Crystal record: SrP4 (P21/c)

SrP4 was modelled from MgP4 (P21/c) by replacing Mg by Sr.

How was it computed?
The geometry is from r2SCAN (our DFT code, 500 eV cutoff) under symmetry constraints. Single-point runs followed with the hybrid HSE06 (VASP).

Computing times, on virtual CPUs of a shared AMD EPYC server
Method | k-points | One run
r2SCAN (our DFT code) | 5×5×4 | 67 s on 1 CPU
r2SCAN+D4 (our DFT code) | 5×5×4 | 22 s on 1 CPU
HISS (our DFT code) | 3×3×2 | 44 s on 1 CPU
HSE06 (VASP) | 3×3×2 | not given
One run is the wall time to compute the 10-atom cell from scratch, at fixed geometry with those k-points, plus any analysis of its bands, orbitals and charges, which differs between methods.

The formation energy's elemental references include orthorhombic P. For the thermal conductivity, force constants were fitted to randomly displaced supercells, with k-meshes of their own, for the phonons' Boltzmann equation with three-phonon, four-phonon and isotope scattering. The crystal is perfect, ordered and at its 0 K volume, and conduction and scattering by electrons are left out. With r2SCAN or PBEsol, half of about 90 measured crystals came within a fifth and nine in ten within a factor of 2, not counting the softest and most anharmonic, for which no value is given. Heat that tunnels between modes is added, by Wigner's formula. A learned potential lacks long-range dipole forces, and is typically 10 to 25% from DFT.

Where are the atoms?
{"space_group": "P21/c (No. 14)", "abc_angstrom": [6.074, 5.33, 7.936], "angles": [90, 97.85, 90], "sites": [["Sr", "2a", 0, 0, 0], ["P", "4e", 0.6943, 0.2063, 0.2372], ["P", "4e", 0.4086, 0.4117, 0.1035]]}

What does the calculation predict?
Method | Band gap (eV) | Formation energy (eV/atom) | Volume per atom (Å³) | Mean lattice thermal conductivity at 300 K (W/(m K))
r2SCAN | 0.43 | −0.582 | 25.45 | 2.47
HSE06 | 0.91 | n/a | n/a | n/a

In r2SCAN the gap is indirect; the valence edge is mainly P p; the conduction edge is mainly P p and Sr d. PBEsol in our DFT code disagrees on the band gap, giving 0.09 eV. The machine-learned potential PET-MAD-S 1.6 disagrees on the mean lattice thermal conductivity at 300 K, giving 3.25 W/(m K). Local-orbital optB88-vdW in the program CP2K has no result, as it failed a test of convergence.

What is known of its stability?
At 0 K, r2SCAN finds no imaginary vibration at the zone centre.